Computed properties of LaTiAu2Ga (I-4m2)

This crystal was built from LaTiIr2Ga (I-4m2) by replacing Ir by Au.

Method
The geometry is from r2SCAN (our DFT code, 500 eV cutoff) under symmetry constraints. Values from the hybrid HSE06 (our DFT code) follow a separate relaxation.

Computing times, on virtual CPUs of a shared AMD EPYC server
Method | k-points | One run
r2SCAN (our DFT code) | 9×9×9 | 60 s on 1 CPU
MS-PBEl (VASP) | 9×9×9 | not given
r2SCAN+SOC (our DFT code) | 9×9×9 | 1.7 min on 1 CPU
HSE06 (our DFT code) | 7×7×7 | 53 s on 4 CPUs
HISS (our DFT code) | 7×7×7 | 55 s on 4 CPUs
One run is the wall time to compute the 5-atom cell from scratch, at fixed geometry with those k-points, plus any analysis of its bands, orbitals and charges, which differs between methods.

The plasma energy is the unscreened one, from the bands' slopes on the Fermi surface, which was sampled on a fine grid of its own, and not on the k-mesh. It is not the plasmon's energy, which is shifted by transitions between bands. Among metals that have been measured, Drude fits to optical data mostly come within 10% of such values for simple and noble metals. They are up to about 40% lower for transition metals and their compounds, and lower still for strongly correlated ones. The mean over directions is a root mean square, and can be far from the value in any one direction: here the values in the basal plane and along c differ by a factor of up to 1.6. Spin-orbit coupling can matter with Au: in tests on metals with 5d elements, it lowered the plasma energy by 5% typically and 17% at most. The resistivity is only the part that phonons cause in a perfect, ordered crystal, by the Boltzmann equation with harmonic phonons and no thermal expansion. In tests, half of 74 compounds measured 1.1 to 2 times r2SCAN's value, or 1.2 to 2.1 times PBEsol's, in part from their defects. A quarter measured more, carbides often several times as much, and a few about a third less than was computed. Spin-orbit coupling is left out, and can matter with Au: in tests with Ta, W, Re, Ir and Pt, leaving it out put the resistivity 4 to 36% low. With a mean free path under about 3 nm a real metal's resistivity begins to saturate. That is left out, and may be why PBEsol puts titanium's and vanadium's about 25% high. Vanadium's is 60% high in r2SCAN, which makes its coupling too strong. The mean over directions is the inverse of the mean conductivity, and is near a polycrystal's value. HSE06 tends to make a metal's bands too wide and its moments too large, so a GGA is often nearer to measurement.

Structure
The crystal is tetragonal (I-4m2). Its primitive cell in fractional coordinates:
a, b, c = 4.187, 4.187, 6.765 Å; α, β, γ = 108.03°, 108.03°, 90°
Ti 0.25 0.75 0.5
Ga 0.75 0.25 0.5
La 0 0 0
Au 0.6145 0.6145 0.2289
Au 0.3855 0.3855 0.7711

Properties
Property | Method and value
Formation energy (eV/atom) | r2SCAN gives −0.631, HSE06 gives −0.570
Volume per atom (Å³) | r2SCAN gives 21.33, HSE06 gives 21.34
Resistivity from phonons at 300 K (mean over directions), in μΩ cm | r2SCAN gives 108.1
Drude plasma energy (mean over directions), in eV | r2SCAN gives 2.53

It has no band gap in r2SCAN. It has none in HSE06 or HISS either.

Stability
At 0 K, r2SCAN finds no imaginary vibration in a supercell of 320 atoms.